Relaxed structures: MgCd2ZnTe4

Hydrostatic pressure was applied to MgCd2ZnTe4. The atoms and the lattice relaxed at each pressure.

MgCd2ZnTe4 (Pm), at 1.5 GPa, relaxed in r2SCAN (VASP):
{"group": "Pm", "cell": {"a": 7.78, "b": 4.486, "c": 7.794, "beta": 109.51}, "sites": [["Cd", "1a", 0.0032, 0, 0.9998], ["Cd", "1b", 0.0037, 0.5, 0.5009], ["Mg", "1b", 0.495, 0.5, 0.998], ["Te", "1a", 0.3843, 0, 0.1394], ["Te", "1a", 0.8595, 0, 0.6197], ["Te", "1b", 0.3872, 0.5, 0.6192], ["Te", "1b", 0.8679, 0.5, 0.1223], ["Zn", "1a", 0.4991, 0, 0.5007]]}

MgCd2ZnTe4 (Pm), at 1.5 GPa, relaxed in PBEsol (VASP):
{"group": "Pm", "cell": {"a": 7.707, "b": 4.455, "c": 7.747, "beta": 109.57}, "sites": [["Cd", "1a", 0.0024, 0, 0.0004], ["Cd", "1b", 0.004, 0.5, 0.5012], ["Mg", "1b", 0.4928, 0.5, 0.9961], ["Te", "1a", 0.3835, 0, 0.1406], ["Te", "1a", 0.8613, 0, 0.6208], ["Te", "1b", 0.3875, 0.5, 0.617], ["Te", "1b", 0.8683, 0.5, 0.1233], ["Zn", "1a", 0.5002, 0, 0.5006]]}

MgCd2ZnTe4 (Pm), at 3 GPa, relaxed in r2SCAN (VASP):
{"group": "Pm", "cell": {"a": 7.704, "b": 4.442, "c": 7.721, "beta": 109.53}, "sites": [["Cd", "1a", 0.0032, 0, 0.0001], ["Cd", "1b", 0.0048, 0.5, 0.5013], ["Mg", "1b", 0.4935, 0.5, 0.9971], ["Te", "1a", 0.3845, 0, 0.1396], ["Te", "1a", 0.8599, 0, 0.6198], ["Te", "1b", 0.3882, 0.5, 0.6192], ["Te", "1b", 0.8665, 0.5, 0.1224], ["Zn", "1a", 0.4994, 0, 0.5006]]}

MgCd2ZnTe4 (Pm), at 4.5 GPa, relaxed in r2SCAN (VASP):
{"group": "Pm", "cell": {"a": 7.636, "b": 4.401, "c": 7.659, "beta": 109.56}, "sites": [["Cd", "1a", 0.0036, 0, 0.0008], ["Cd", "1b", 0.0053, 0.5, 0.5005], ["Mg", "1b", 0.4911, 0.5, 0.9959], ["Te", "1a", 0.3851, 0, 0.1405], ["Te", "1a", 0.861, 0, 0.6203], ["Te", "1b", 0.3888, 0.5, 0.6189], ["Te", "1b", 0.8645, 0.5, 0.1215], ["Zn", "1a", 0.5007, 0, 0.5015]]}

MgCd2ZnTe4 (Pm), at 4.5 GPa, relaxed in PBEsol (VASP):
{"group": "Pm", "cell": {"a": 7.555, "b": 4.371, "c": 7.623, "beta": 109.69}, "sites": [["Cd", "1a", 0.005, 0, 0.004], ["Cd", "1b", 0.003, 0.5, 0.4974], ["Mg", "1b", 0.4849, 0.5, 0.9914], ["Te", "1a", 0.3872, 0, 0.1442], ["Te", "1a", 0.8656, 0, 0.6237], ["Te", "1b", 0.3879, 0.5, 0.6152], ["Te", "1b", 0.862, 0.5, 0.1197], ["Zn", "1a", 0.5043, 0, 0.5043]]}

MgCd2ZnTe4 (Pm), at 6 GPa, relaxed in r2SCAN (VASP):
{"group": "Pm", "cell": {"a": 7.57, "b": 4.366, "c": 7.605, "beta": 109.56}, "sites": [["Cd", "1a", 0.006, 0, 0.002], ["Cd", "1b", 0.0039, 0.5, 0.4971], ["Mg", "1b", 0.4875, 0.5, 0.9944], ["Te", "1a", 0.3875, 0, 0.1435], ["Te", "1a", 0.8628, 0, 0.6212], ["Te", "1b", 0.3881, 0.5, 0.6187], ["Te", "1b", 0.8617, 0.5, 0.1184], ["Zn", "1a", 0.5024, 0, 0.5046]]}

MgCd2ZnTe4 (Pm), at 6 GPa, relaxed in PBEsol (VASP):
{"group": "Pm", "cell": {"a": 7.405, "b": 4.33, "c": 7.568, "beta": 109.56}, "sites": [["Cd", "1a", 0.0363, 0, 0.0164], ["Cd", "1b", 0.9697, 0.5, 0.4677], ["Mg", "1b", 0.4711, 0.5, 0.9831], ["Te", "1a", 0.4201, 0, 0.1683], ["Te", "1a", 0.8734, 0, 0.6332], ["Te", "1b", 0.3642, 0.5, 0.6086], ["Te", "1b", 0.8559, 0.5, 0.0924], ["Zn", "1a", 0.5093, 0, 0.5304]]}
